Relaxed structures: SrAg2Zn2

Films of SrAg2Zn2 with (100) faces were cut to different thicknesses. Each has the bulk's composition, and bare surfaces. The in-plane lattice was held at the bulk's, and all atoms relaxed.

SrAg2Zn2 (P4/nmm), relaxed in PBEsol:
{"group": "P4/nmm", "origin": 2, "cell": {"a": 4.467, "c": 10.565}, "sites": [["Ag", "2a", 0.25, 0.75, 0], ["Ag", "2c", 0.25, 0.25, 0.3709], ["Sr", "2c", 0.25, 0.25, 0.7495], ["Zn", "2b", 0.25, 0.75, 0.5], ["Zn", "2c", 0.25, 0.25, 0.1281]]}

The (100) surface of SrAg2Zn2 (P4/nmm), 4.5 Å film, relaxed in r2SCAN:
10
Lattice="4.5196 0 0 0 10.624 0 0 0 15.2335" pbc="T T F"
Zn 0 1.306 6.254
Ag 0 3.89 6.343
Sr 0 8.032 6.734
Ag 2.26 10.619 6.654
Zn 2.26 5.273 6.773
Sr 2.26 2.592 8.499
Zn 0 5.351 8.461
Ag 0 0.005 8.58
Ag 2.26 6.734 8.89
Zn 2.26 9.318 8.98

The (100) surface of SrAg2Zn2 (P4/nmm), 4.5 Å film, relaxed in PBEsol:
10
Lattice="4.4665 0 0 0 10.5677 0 0 0 15.2335" pbc="T T F"
Zn 0 1.309 6.246
Ag 0 3.874 6.356
Ag 2.233 10.559 6.676
Zn 2.233 5.243 6.754
Sr 0 7.986 6.77
Sr 2.233 2.582 8.463
Zn 0 5.325 8.479
Ag 0 0.009 8.557
Ag 2.233 6.694 8.878
Zn 2.233 9.259 8.988

The (100) surface of SrAg2Zn2 (P4/nmm), 6.7 Å film, relaxed in r2SCAN:
15
Lattice="4.5196 0 0 0 10.624 0 0 0 17.467" pbc="T T F"
Zn 0 1.319 6.384
Ag 0 3.914 6.513
Ag 2.26 0.085 6.621
Sr 0 7.992 6.598
Zn 2.26 5.241 6.658
Sr 2.26 2.625 8.733
Zn 0 5.356 8.733
Ag 2.26 6.755 8.733
Zn 2.26 9.265 8.733
Ag 0 10.595 8.733
Ag 2.26 0.085 10.846
Zn 2.26 5.241 10.809
Sr 0 7.992 10.869
Ag 0 3.914 10.954
Zn 0 1.319 11.083

The (100) surface of SrAg2Zn2 (P4/nmm), 6.7 Å film, relaxed in PBEsol:
15
Lattice="4.4665 0 0 0 10.5677 0 0 0 17.467" pbc="T T F"
Zn 0 1.325 6.401
Ag 0 3.888 6.529
Ag 2.233 0.086 6.648
Sr 0 7.959 6.644
Zn 2.233 5.195 6.683
Sr 2.233 2.606 8.733
Zn 0 5.325 8.733
Ag 2.233 6.721 8.733
Zn 2.233 9.209 8.733
Ag 0 10.551 8.733
Ag 2.233 0.086 10.818
Zn 2.233 5.195 10.784
Sr 0 7.959 10.823
Ag 0 3.888 10.938
Zn 0 1.325 11.066

The (100) surface of SrAg2Zn2 (P4/nmm), 8.9 Å film, relaxed in r2SCAN:
20
Lattice="4.5196 0 0 0 10.624 0 0 0 19.7005" pbc="T T F"
Zn 0 1.316 6.391
Ag 0 3.93 6.499
Zn 2.26 5.282 6.634
Sr 0 7.989 6.595
Ag 2.26 0.049 6.655
Sr 2.26 2.649 8.719
Zn 0 5.348 8.726
Ag 0 10.584 8.705
Ag 2.26 6.717 8.778
Zn 2.26 9.255 8.801
Zn 0 1.369 10.899
Ag 0 3.907 10.923
Ag 2.26 0.04 10.996
Zn 2.26 5.276 10.974
Sr 0 7.975 10.981
Ag 0 10.575 13.046
Sr 2.26 2.635 13.105
Zn 0 5.342 13.067
Ag 2.26 6.694 13.202
Zn 2.26 9.308 13.309

The (100) surface of SrAg2Zn2 (P4/nmm), 8.9 Å film, relaxed in PBEsol:
20
Lattice="4.4665 0 0 0 10.5677 0 0 0 19.7005" pbc="T T F"
Zn 0 1.315 6.402
Ag 0 3.901 6.49
Ag 2.233 0.042 6.71
Zn 2.233 5.237 6.67
Sr 0 7.942 6.66
Sr 2.233 2.635 8.716
Zn 0 5.306 8.704
Ag 0 10.523 8.694
Ag 2.233 6.672 8.807
Zn 2.233 9.193 8.844
Zn 0 1.375 10.856
Ag 0 3.895 10.894
Ag 2.233 0.045 11.007
Zn 2.233 5.262 10.996
Sr 0 7.932 10.985
Sr 2.233 2.626 13.04
Zn 0 5.331 13.03
Ag 0 10.526 12.991
Ag 2.233 6.667 13.211
Zn 2.233 9.252 13.298
